Monoclinic Ca4Bi4O8IBr3 from first principles

Ca4Bi4O8IBr3 was derived from CaBiO2I (Cmcm) by replacing 75% of the I by Br in an ordered pattern.

PBEsol: plane-wave DFT (VASP), gave the structure
HSE06: hybrid DFT (VASP), at the PBEsol geometry

Computing times, on virtual CPUs of a shared Intel Xeon server
Method | k-points | One run
PBEsol (VASP) | 3×3×3 | not given
r2SCAN (GPAW) | 3×3×3 | 51 min on 8 CPUs
TASK (VASP) | 3×3×3 | not given
r2SCAN50 (VASP) | 2×2×2 | not given
HSE06 (VASP) | 2×2×2 | not given
One run is the wall time to compute the 20-atom cell from scratch, at fixed geometry with those k-points, plus any analysis of its bands, orbitals and charges, which differs between methods.

Spin-orbit coupling is left out of the properties listed below, though the crystal holds Bi and I. The formation energy's elemental references include the Br2 molecule and the I2 molecule.

Band gap (eV): PBEsol gives 3.06, HSE06 gives 4.16
Formation energy (eV/atom): PBEsol gives −2.025
Volume per atom (Å³): PBEsol gives 19.81

In PBEsol the gap is indirect. r2SCAN50 typically makes a semiconductor's gap 2.2 eV too wide. The hybrid r2SCAN50 in the program VASP disagrees on the band gap, giving 6.78 eV.

At 0 K, the machine-learned potential MACE-MPA-0+D3(BJ) finds no imaginary vibration in a supercell of 40 atoms.

data_Ca4Bi4O8IBr3
_symmetry_space_group_name_H-M 'Cm'
_symmetry_Int_Tables_number 8
_cell_length_a 11.284
_cell_length_b 11.167
_cell_length_c 6.876
_cell_angle_alpha 90
_cell_angle_beta 113.84
_cell_angle_gamma 90
loop_
_atom_site_label
_atom_site_fract_x
_atom_site_fract_y
_atom_site_fract_z
O1 0.496 0.3756 0.0002
O2 0.4945 0.1257 0.9989
O3 0.2547 0.3751 0.9976
O4 0.2549 0.1251 0.0038
Ca1 0.0822 0.2483 0.8248
Ca2 0.1683 0 0.18
Ca3 0.6678 0 0.1722
Br1 0.2459 0.2502 0.4875
I1 0.5026 0 0.5088
Br2 0.0049 0 0.5124
Bi1 0.4168 0.2513 0.1689
Bi2 0.332 0 0.8336
Bi3 0.8346 0 0.8294